YZnAsO (R-3m)

This crystal was derived from YZnPO (R-3m) by replacing P by As.

Method
Structure relaxed by PBEsol in the program Quantum ESPRESSO. Also run on that structure: the hybrid HSE06 (VASP).

Computing times, on virtual CPUs of a shared Intel Xeon server
Method | k-points | One run
PBEsol (Quantum ESPRESSO) | 12×12×12 | 2.5 min on 16 CPUs
r2SCAN (VASP) | 12×12×12 | not given
r2SCAN0 (VASP) | 4×4×4 | not given
HSE06 (VASP) | 7×7×7 | not given
One run is the wall time to compute the 8-atom cell from scratch, at fixed geometry with those k-points, plus any analysis of its bands, orbitals and charges, which differs between methods. Semilocal runs correct the energies, forces and stresses of r2SCAN0 (VASP) for a coarse k-mesh, and a single run's time leaves them out.

A mobility here is the drift mobility that phonons alone allow, with no impurities, defects or alloy disorder; a Hall mobility can be 0.6 to 2 times that. It is from the Boltzmann equation at its own method's geometry, with bands fitted to a separate HSE06 run and spin–orbit coupling added. The phonons and couplings are PBEsol's, as the program for them takes no meta-GGA. The phonons are adjusted to match the speeds of sound and zone-centre vibrations of that method, and PBEsol's permittivity is lowered by a rule tuned to measured ones. In tests with r2SCAN the mobility was 0.7 to 1.2 times the highest measured one for the purest crystals (Si, Ge, GaAs and InP). Across 33 crystals this ratio was typically 1.3, as it was with PBEsol, and between 0.8 and 5 in four cases out of five. A change of under about 10% can be numerical. For electrons, two kinds of valley lie so close in energy that HSE06's usual error could change the mobility greatly.

Structure
The crystal is trigonal (R-3m). Its primitive cell in extended XYZ format, in Å:
8
Lattice="3.9212 0 0 -1.9606 -3.3958 0 0 2.2639 -10.2112" pbc="T T T"
O 1.961 -1.132 -4.265
O 0 0 -5.946
As 1.961 1.132 -8.473
As 0 -2.264 -1.738
Zn 1.961 -1.132 -0.859
Zn 0 0 -9.352
Y 1.961 -1.132 -6.477
Y 0 0 -3.734

Stability
At 0 K, PBEsol finds no imaginary vibration at the zone centre.

Properties
Property | PBEsol | HSE06
Band gap (eV) | 0.67 | 1.48
Formation energy (eV/atom) | −1.856 | n/a
Volume per atom (Å³) | 17.00 | n/a
Electron mobility at 300 K (mean over directions), in cm²/(V s) | 159 | n/a

In PBEsol the gap is indirect; the valence edge is mainly As p. r2SCAN0 typically makes a semiconductor's gap 0.7 eV too wide. The hybrid r2SCAN0 in the program VASP disagrees on the band gap, giving 2.34 eV.

Experiment
A sample of this composition has been made, with a cell that fits P4/nmm (Lincke et al., 2009).